Relaxed structures: HfPt3S2Se6

One point defect at a time was put into HfPt3S2Se6: Se-on-S antisite (next to 1 Hf and 2 Pt); Se vacancy (site 4 of 6); Hf interstitial. The perfect cell has 24 atoms. Its lattice was held, and the atoms relaxed.

HfPt3S2Se6 (Cm), relaxed in r2SCAN+D3(BJ):
{"group": "Cm", "cell": {"a": 23.733, "b": 3.674, "c": 6.249, "beta": 105.17}, "sites": [["Hf", "2a", 0.2514, 0.5, 0.7167], ["Pt", "2a", 0.001, 0.5, 0.4995], ["Pt", "2a", 0.2527, 0, 0.2771], ["Pt", "2a", 0.4994, 0.5, 0.9909], ["S", "2a", 0.0532, 0, 0.7161], ["S", "2a", 0.3156, 0.5, 0.4696], ["Se", "2a", 0.0581, 0.5, 0.2145], ["Se", "2a", 0.1778, 0, 0.5172], ["Se", "2a", 0.1937, 0.5, 0.0535], ["Se", "2a", 0.3138, 0, 0.999], ["Se", "2a", 0.4398, 0, 0.7705], ["Se", "2a", 0.4439, 0.5, 0.2754]]}

HfPt3S2Se6 (started in Cm), relaxed in rVV10 (doubtful: it relaxed to a cell whose proportions differ from the given one's by over 8%):
24
Lattice="-1.6849 -3.7511 6.1662 1.6849 -3.7511 -6.1662 11.6732 1.8756 -0.0512" pbc="T T T"
Pt 7.118 -3.751 -4.478
Se 11.546 -1.876 -4.52
S 8.309 -1.875 -3.28
Pt 0.87 -1.876 -3.083
Se 4.895 -3.751 -2.977
Hf 6.352 -1.876 -1.79
S 1.76 -3.751 -1.742
Se 10.596 -3.751 -1.467
Se 10.596 0 -1.467
Se 7.377 -3.751 -0.052
Pt 11.671 -1.876 -0.108
Se 7.377 0 -0.052
Se 4.398 -5.626 0.289
Se 4.398 -1.875 0.289
Se 1.044 -5.627 1.319
Se 1.044 -1.876 1.319
Se 9.861 -1.876 1.647
Pt 5.433 -3.751 1.688
S 6.624 -1.875 2.886
Pt -0.815 -1.876 3.083
Se 3.21 -3.751 3.19
S 0.075 -3.751 4.424
Hf 4.667 -1.876 4.376
Pt 9.986 -1.876 6.058

A neutral Se-on-S antisite (next to 1 Hf and 2 Pt) in HfPt3S2Se6 (Cm), 24-atom cell, relaxed in r2SCAN+D3(BJ):
24
Lattice="-1.6604 -3.6741 6.0248 1.6604 -3.6741 -6.0248 11.8663 1.837 0.0493" pbc="T T T"
Pt 7.179 -3.688 -4.321
Se 11.761 -1.837 -4.342
Se 8.482 -1.837 -3.102
Se 4.994 -3.68 -2.889
S 1.746 -3.675 -1.718
Hf 6.365 -1.837 -1.647
Se 10.834 -3.678 -1.348
Se 10.835 0.004 -1.349
Se 7.423 -3.669 0.028
Pt 11.879 -1.837 -0.018
Se 7.423 -0.005 0.028
Se 4.457 -1.837 0.337
Se 4.506 -5.511 0.363
Se 1.039 -5.508 1.287
Se 1.036 -1.84 1.288
Pt 5.519 -3.661 1.703
Se 10.088 -1.838 1.69
S 6.688 -1.837 2.867
Pt -0.792 -5.511 2.995
Pt -0.794 -1.837 2.995
Se 3.335 -3.668 3.135
S 0.091 -3.673 4.302
Hf 4.75 -1.837 4.348
Pt -1.636 -3.674 5.958

A neutral Se-on-S antisite (next to 1 Hf and 2 Pt) in HfPt3S2Se6 (Cm), 24-atom cell, relaxed in rVV10 (doubtful: it relaxed to a cell whose proportions differ from the given one's by over 8%):
24
Lattice="-1.6849 -3.7511 6.1662 1.6849 -3.7511 -6.1662 11.6732 1.8756 -0.0512" pbc="T T T"
Pt 7.099 -3.765 -4.469
Se 11.572 -1.875 -4.542
Se 8.427 -1.875 -3.214
Se 4.871 -3.759 -2.977
S 1.773 -3.753 -1.754
Hf 6.276 -1.876 -1.751
Se 10.613 -3.755 -1.475
Se 10.615 0.004 -1.476
Pt 11.685 -1.876 -0.121
Se 7.35 -3.746 -0.047
Se 7.349 -0.005 -0.046
Se 4.395 -5.626 0.312
Se 4.342 -1.875 0.279
Se 1.061 -5.623 1.308
Se 1.057 -1.879 1.31
Se 9.871 -1.877 1.633
Pt 5.414 -3.736 1.697
S 6.601 -1.875 2.891
Pt -0.8 -5.627 3.069
Pt -0.802 -1.876 3.068
Se 3.188 -3.744 3.188
S 0.093 -3.751 4.405
Hf 4.645 -1.875 4.384
Pt -1.66 -3.751 6.097

A neutral Se vacancy (site 4 of 6) in HfPt3S2Se6 (Cm), 24-atom cell, relaxed in r2SCAN+D3(BJ):
23
Lattice="-1.6604 -3.6741 6.0248 1.6604 -3.6741 -6.0248 11.8663 1.837 0.0493" pbc="T T T"
Pt 7.198 -3.671 -4.33
Se 11.779 -1.817 -4.319
S 8.367 -1.824 -3.16
Pt 0.843 -1.838 -3.001
Se 5 -3.664 -2.92
S 1.753 -3.677 -1.696
Hf 6.421 -1.836 -1.693
Se 10.849 -3.676 -1.309
Se 10.827 -0.002 -1.322
Se 7.424 -3.676 0.011
Pt 11.856 -1.83 -0.015
Se 7.441 0.004 0.005
Se 4.505 -1.83 0.342
Se 4.477 -5.514 0.35
Se 1.036 -1.839 1.3
Pt 5.519 -3.673 1.693
Se 10.118 -1.86 1.706
S 6.692 -1.846 2.871
Pt -0.795 -1.839 3.013
Se 3.33 -3.683 3.117
S 0.092 -3.674 4.328
Hf 4.734 -1.836 4.335
Pt 10.196 -1.847 6.009

A neutral Se vacancy (site 4 of 6) in HfPt3S2Se6 (Cm), 24-atom cell, relaxed in rVV10 (doubtful: it relaxed to a cell whose proportions differ from the given one's by over 8%):
23
Lattice="-1.6849 -3.7511 6.1662 1.6849 -3.7511 -6.1662 11.6732 1.8756 -0.0512" pbc="T T T"
Pt 7.134 -3.748 -4.474
Se 11.589 -1.854 -4.514
S 8.322 -1.856 -3.273
Pt 0.848 -1.876 -3.06
Se 4.883 -3.739 -3.01
Hf 6.347 -1.876 -1.809
S 1.772 -3.748 -1.73
Se 10.628 -3.753 -1.434
Se 10.563 -0.003 -1.448
Se 7.362 -3.752 -0.067
Pt 11.653 -1.865 -0.12
Se 7.385 0.002 -0.078
Se 4.376 -5.631 0.3
Se 4.409 -1.868 0.288
Se 1.051 -1.877 1.316
Pt 5.428 -3.75 1.685
Se 9.902 -1.9 1.654
S 6.617 -1.888 2.902
Pt -0.802 -1.877 3.09
Se 3.192 -3.761 3.164
S 0.086 -3.757 4.436
Hf 4.632 -1.875 4.369
Pt 9.969 -1.89 6.045

A neutral Hf interstitial in HfPt3S2Se6 (Cm), 24-atom cell, relaxed in r2SCAN+D3(BJ):
25
Lattice="-1.6604 -3.6741 6.0248 1.6604 -3.6741 -6.0248 11.8663 1.837 0.0493" pbc="T T T"
Pt 7.144 -3.673 -4.309
Se 11.592 -1.842 -4.255
S 8.35 -1.791 -3.198
Se 4.973 -3.669 -2.91
Pt 12.549 -3.69 -2.882
Pt 12.54 0.009 -2.874
S 1.9 -3.679 -1.797
Hf 6.42 -1.863 -1.753
Se 10.419 -3.774 -1.395
Se 10.454 0.105 -1.359
Hf 11.754 -1.869 -0.277
Pt 11.668 -5.498 0.013
Se 7.457 -3.671 -0.037
Se 7.313 -0.001 -0.034
Se 4.451 -5.52 0.265
Se 4.441 -1.834 0.266
Pt 2.586 -3.678 0.48
Se 0.881 -5.563 1.395
Se 0.872 -1.786 1.361
Pt 5.534 -3.667 1.629
Se 9.887 -1.838 1.773
S 6.654 -1.862 2.796
Se 3.311 -3.672 3.061
Hf 4.744 -1.804 4.278
S -0.107 -3.675 4.375

A neutral Hf interstitial in HfPt3S2Se6 (Cm), 24-atom cell, relaxed in rVV10 (doubtful: it relaxed to a cell whose proportions differ from the given one's by over 8%):
25
Lattice="-1.6849 -3.7511 6.1662 1.6849 -3.7511 -6.1662 11.6732 1.8756 -0.0512" pbc="T T T"
Se 11.382 -1.891 -4.478
Pt 7.096 -3.745 -4.427
S 8.316 -1.82 -3.286
Pt 12.345 -3.775 -3.068
Pt 12.337 0.01 -3.075
Se 4.878 -3.742 -3.003
S 1.892 -3.76 -1.862
Hf 6.35 -1.892 -1.858
Se 10.178 -3.851 -1.505
Se 10.215 0.091 -1.514
Hf 11.547 -1.895 -0.421
Se 7.404 -3.746 -0.109
Se 7.264 0 -0.087
Se 4.408 -5.629 0.239
Se 4.395 -1.866 0.234
Pt 2.566 -3.753 0.499
Se 0.867 -5.688 1.385
Se 0.869 -1.836 1.362
Pt 5.469 -3.734 1.669
Se 9.66 -1.872 1.673
S 6.583 -1.888 2.839
Se 3.119 -3.749 3.207
Hf 4.64 -1.85 4.315
S -0.128 -3.758 4.452
Pt 9.771 -1.88 6.049
